Magnetic moments of Gd2Au2Ga6Si3 (I4mm)

The starting structure is that of Eu2Au2Al6Si3 (I4mm), with Eu replaced by Gd, and Al replaced by Ga.

VASP relaxed the atoms and the lattice in PBE+U, with PBE PAW potentials (Si, Ga_d, Gd, Au), a 520 eV cutoff, Gaussian smearing of 0.1 eV, U = 6 eV on Gd f and 4×4×4 k-points along the computed cell's own vectors. The spins are collinear and spin–orbit coupling is left out, so no moment has an orbital part. An atom's moment is the part within a sphere round it, so the atoms' moments needn't add up to the cell's. In a test, a search of spin orders like the one below ended with antiparallel spins for three in four known antiferromagnets, and with parallel ones for seven in eight ferromagnets.

Computing times, on virtual CPUs of a shared Intel Xeon server
Method | k-points | Work | Runs | Total CPU time
PBE+U (VASP) | 4×4×4 | 1 cell of 26 atoms, relaxed | 15 | 44 h
A total includes any relaxation, mostly from another method's geometry, and further runs for band edges, spin states, other properties or references, whose cells and meshes can differ.

The PBE+U formation energy is against the pure elements, each relaxed by the same method, and has no fitted corrections. In a test on known compounds, such values lay typically 0.05 eV per atom from measured enthalpies, and over 0.18 in one case of ten. It doesn't show whether the crystal is stable against other compounds.

The crystal is tetragonal (I4mm). Its 26-atom cell in JSON:
{"lattice_angstrom": [[4.503, 4.503, 0.0], [-4.503, 4.503, 0.0], [2.2515, -2.2515, 12.5165]], "species": ["Si", "Si", "Si", "Si", "Si", "Si", "Ga", "Ga", "Ga", "Ga", "Ga", "Ga", "Ga", "Ga", "Ga", "Ga", "Ga", "Ga", "Gd", "Gd", "Gd", "Gd", "Au", "Au", "Au", "Au"], "fractional": [[0.5, 0.8924, 0.7847], [0.5, 0.2056, 0.4113], [0.5, 0.8, 0.5999], [0.0, 0.3924, 0.7847], [0.0, 0.7056, 0.4113], [0.0, 0.3, 0.5999], [0.75, 0.3051, 0.1103], [0.25, 0.3051, 0.1103], [0.25, 0.6914, 0.8828], [0.75, 0.6914, 0.8828], [0.75, 0.5025, 0.505], [0.25, 0.5025, 0.505], [0.25, 0.8052, 0.1103], [0.75, 0.8052, 0.1103], [0.75, 0.1914, 0.8828], [0.25, 0.1914, 0.8828], [0.25, 0.0025, 0.505], [0.75, 0.0025, 0.505], [0.5, 0.6482, 0.2965], [0.5, 0.3486, 0.6971], [0.0, 0.1482, 0.2965], [0.0, 0.8486, 0.6971], [0.5, 0.4972, 0.9944], [0.5, 0.1099, 0.2198], [0.0, 0.9972, 0.9944], [0.0, 0.6099, 0.2198]]}

Spin moments in μB, in the same order of atoms:
PBE+U: 0.00 0.00 0.00 0.00 0.00 0.00 0.00 0.00 0.00 0.00 0.00 0.00 0.00 0.00 0.00 0.00 0.00 0.00 6.94 −6.93 −6.94 6.93 0.00 0.00 0.00 0.00

Property | Method and value
Net spin moment of the 26-atom cell | PBE+U gives 0.00 μB
Formation energy | PBE+U gives −0.313 eV/atom
Volume | PBE+U gives 19.52 Å³ per atom

In PBE+U the state given has antiparallel spins that cancel, and no gap or one of under 0.1 eV. Its spins started with sizes of 7 μB on Gd. The cell was doubled to hold this order. The crystal was first relaxed from a start with parallel spins, and two other patterns of signs were then tried at that geometry. The lower lay 5 meV per atom of Gd below the first state, so it was relaxed in its turn and is the one given. The first had parallel spins, with a net moment of 28.75 μB for this cell. So small a difference leaves the true order open. The relaxation kept the symmetry of the atoms and their starting spins. Any distortions of under 0.02 Å were then averaged out.